Relaxed structures: HfW2C2

One point defect at a time was put into HfW2C2: W-on-Hf antisite; W interstitial. The perfect cell has 35 atoms. Its lattice was held, and the atoms relaxed.

A neutral W-on-Hf antisite in HfW2C2 (R-3m), 35-atom cell, relaxed in r2SCAN:
{"group": "R-3", "cell": {"a": 8.182, "c": 22.332}, "sites": [["C", "6c", 0, 0, 0.3968], ["C", "18f", 0.0467, 0.234, 0.0625], ["C", "18f", 0.0475, 0.2379, 0.2698], ["Hf", "18f", 0.0486, 0.2401, 0.6665], ["W", "3a", 0, 0, 0], ["W", "6c", 0, 0, 0.218], ["W", "18f", 0.0462, 0.2382, 0.4486], ["W", "18f", 0.0475, 0.2358, 0.885]]}

A neutral W-on-Hf antisite in HfW2C2 (R-3m), 35-atom cell, relaxed in PBEsol:
{"group": "R-3", "cell": {"a": 8.138, "c": 22.236}, "sites": [["C", "6c", 0, 0, 0.3968], ["C", "18f", 0.0467, 0.2337, 0.0623], ["C", "18f", 0.0476, 0.238, 0.2698], ["Hf", "18f", 0.0484, 0.2397, 0.6665], ["W", "3a", 0, 0, 0], ["W", "6c", 0, 0, 0.2181], ["W", "18f", 0.0457, 0.2382, 0.4484], ["W", "18f", 0.0475, 0.2363, 0.8851]]}

A neutral W interstitial in HfW2C2 (R-3m), 35-atom cell, relaxed in r2SCAN:
{"group": "R-3", "cell": {"a": 8.182, "c": 22.332}, "sites": [["C", "6c", 0, 0, 0.4031], ["C", "18f", 0.0431, 0.2343, 0.2736], ["C", "18f", 0.0445, 0.2323, 0.061], ["Hf", "3a", 0, 0, 0], ["Hf", "18f", 0.0491, 0.2358, 0.6629], ["W", "3b", 0, 0, 0.5], ["W", "6c", 0, 0, 0.2184], ["W", "18f", 0.0443, 0.4367, 0.1124], ["W", "18f", 0.0478, 0.2367, 0.8849]]}

A neutral W interstitial in HfW2C2 (R-3m), 35-atom cell, relaxed in PBEsol:
{"group": "R-3", "cell": {"a": 8.138, "c": 22.236}, "sites": [["C", "6c", 0, 0, 0.403], ["C", "18f", 0.0421, 0.2333, 0.2734], ["C", "18f", 0.0439, 0.2316, 0.061], ["Hf", "3a", 0, 0, 0], ["Hf", "18f", 0.0489, 0.2361, 0.6631], ["W", "3b", 0, 0, 0.5], ["W", "6c", 0, 0, 0.2183], ["W", "18f", 0.0468, 0.2359, 0.8851], ["W", "18f", 0.0468, 0.4389, 0.1118]]}
